Relaxed structures: KCr5Se8

One point defect at a time was put into KCr5Se8: Se vacancy (site 4 of 4); Se interstitial. The perfect cell has 28 atoms. Its lattice was held, and the atoms relaxed.

KCr5Se8 (C2/m), spin-polarized, relaxed in r2SCAN:
{"group": "C2/m", "cell": {"a": 18.96, "b": 3.678, "c": 9.1, "beta": 105.42}, "sites": [["Cr", "2d", 0, 0.5, 0.5], ["Cr", "4i", 0.1578, 0, 0.4745], ["Cr", "4i", 0.2045, 0, 0.8343], ["K", "2a", 0, 0, 0], ["Se", "4i", 0.0761, 0, 0.6509], ["Se", "4i", 0.0838, 0.5, 0.3229], ["Se", "4i", 0.1703, 0.5, 0.9884], ["Se", "4i", 0.2381, 0.5, 0.6557]]}

KCr5Se8 (started in C2/m), spin-polarized, relaxed in PBEsol (doubtful: it relaxed to a cell whose proportions differ from the given one's by over 8%):
{"group": "P-1", "cell": {"a": 3.629, "b": 8.874, "c": 9.498, "alpha": 104.71, "beta": 101.01, "gamma": 90.0}, "sites": [["Cr", "1e", 0.5, 0.5, 0], ["Cr", "2i", 0.1578, 0.476, 0.3159], ["Cr", "2i", 0.2036, 0.834, 0.4075], ["K", "1a", 0, 0, 0], ["Se", "2i", 0.0749, 0.6554, 0.1499], ["Se", "2i", 0.2619, 0.3435, 0.5235], ["Se", "2i", 0.33, 0.0087, 0.6598], ["Se", "2i", 0.4152, 0.6774, 0.8301]]}

A neutral Se vacancy (site 4 of 4) in KCr5Se8 (C2/m), 28-atom cell, spin-polarized, relaxed in r2SCAN:
27
Lattice="0 7.356 0 2.3904 0 -8.7809 -9.48 -1.839 0.0321" pbc="T T T"
K 2.305 0.043 -8.69
K -7.057 1.796 -8.68
Se -0.87 1.839 -8.665
Se -0.817 5.515 -8.71
Cr -1.895 -0.01 -7.334
Cr -1.887 3.687 -7.33
Se -6.17 3.688 -5.985
Se -6.278 -0.01 -5.903
Se -2.989 1.835 -5.866
Se 0.101 -0.013 -5.669
Se 0.11 3.691 -5.674
Se -2.91 5.521 -5.67
Cr -5.221 1.837 -4.61
Cr -5.214 5.519 -4.579
Cr -8.137 3.679 -4.508
Cr -8.286 -0.001 -4.329
Cr -1.903 0.075 -4.175
Cr -1.9 3.604 -4.182
Se -4.159 0.006 -2.999
Se -7.235 1.877 -3.027
Se -4.143 3.673 -2.999
Se -7.24 5.479 -3.02
Se -0.801 1.841 -2.766
Cr -5.218 1.84 -1.437
Cr -5.213 5.514 -1.434
Se -6.242 -0.006 -0.087
Se -6.233 3.684 -0.077

A neutral Se vacancy (site 4 of 4) in KCr5Se8 (C2/m), 28-atom cell, spin-polarized, relaxed in PBEsol (doubtful: it relaxed to a cell whose proportions differ from the given one's by over 8%):
27
Lattice="0 7.2575 0 2.309 0 -8.5687 -9.3235 -1.8144 -0.0141" pbc="T T T"
K 2.293 0.03 -8.527
K -7.008 1.785 -8.545
Se -0.87 1.813 -8.486
Se -0.824 5.444 -8.532
Cr -1.877 -0.016 -7.176
Cr -1.867 3.643 -7.174
Se -6.084 3.634 -5.883
Se -6.188 -0.004 -5.809
Se -2.959 1.812 -5.72
Se 0.095 -0.015 -5.572
Se 0.102 3.644 -5.575
Se -2.894 5.447 -5.551
Cr -5.172 1.815 -4.509
Cr -5.179 5.442 -4.489
Cr -8.023 3.629 -4.433
Cr -8.164 0 -4.275
Cr -1.897 0.076 -4.119
Cr -1.895 3.549 -4.129
Se -4.111 0.005 -2.943
Se -7.176 1.854 -2.931
Se -4.091 3.626 -2.942
Se -7.188 5.403 -2.92
Se -0.842 1.817 -2.721
Cr -5.14 1.816 -1.427
Cr -5.136 5.443 -1.427
Se -6.146 -0.006 -0.084
Se -6.139 3.634 -0.075

A neutral Se interstitial in KCr5Se8 (C2/m), 28-atom cell, spin-polarized, relaxed in r2SCAN:
29
Lattice="0 7.356 0 2.3904 0 -8.7809 -9.48 -1.839 0.0321" pbc="T T T"
Se -0.914 1.799 -8.577
Se -0.847 5.495 -8.6
Se 1.496 1.796 -7.745
Cr -1.898 -0.058 -7.234
Cr -1.863 3.674 -7.227
Se -6.314 3.649 -5.912
Se -6.253 -0.035 -5.839
Se -2.966 1.816 -5.698
Se -2.97 5.475 -5.706
Se 0.035 -0.053 -5.591
Se 0.049 3.666 -5.585
Cr -5.242 1.863 -4.575
Cr -5.239 5.429 -4.568
Cr 1.157 1.8 -4.327
Cr 1.156 5.492 -4.344
Cr -1.901 -0.026 -4.083
Cr -1.892 3.64 -4.083
Se -4.186 -0.038 -2.989
Se -7.197 1.811 -3.033
Se -4.165 3.649 -2.961
Se -7.18 5.48 -3.024
Se -0.85 1.804 -2.777
Se -0.874 5.487 -2.786
Cr -5.21 1.791 -1.449
Cr -5.169 5.498 -1.386
K -8.885 2.052 -0.357
K -8.866 5.24 -0.365
Se -6.196 -0.026 -0.04
Se -6.131 3.637 -0.04

A neutral Se interstitial in KCr5Se8 (C2/m), 28-atom cell, spin-polarized, relaxed in PBEsol:
29
Lattice="0 7.2575 0 2.309 0 -8.5687 -9.3235 -1.8144 -0.0141" pbc="T T T"
Se -0.947 1.773 -8.397
Se -0.874 5.423 -8.434
Se 1.456 1.768 -7.522
Cr -1.903 -0.064 -7.07
Cr -1.862 3.63 -7.063
Se -6.091 -0.033 -5.758
Se -6.219 3.601 -5.821
Se -2.943 1.795 -5.583
Se -2.944 5.399 -5.587
Se 0.031 -0.064 -5.506
Se 0.049 3.628 -5.497
Cr -5.177 1.851 -4.479
Cr -5.169 5.346 -4.475
Cr 1.134 1.774 -4.259
Cr 1.118 5.42 -4.242
Cr -1.885 -0.018 -4.007
Cr -1.876 3.585 -4.002
Se -7.119 1.779 -2.979
Se -7.097 5.413 -2.974
Se -4.135 -0.038 -2.943
Se -4.111 3.601 -2.899
Se -0.847 1.779 -2.717
Se -0.897 5.416 -2.725
Cr -5.159 1.761 -1.44
Cr -5.118 5.43 -1.377
K -8.767 2.043 -0.381
K -8.742 5.154 -0.395
Se -6.12 -0.025 -0.039
Se -6.043 3.586 -0.044
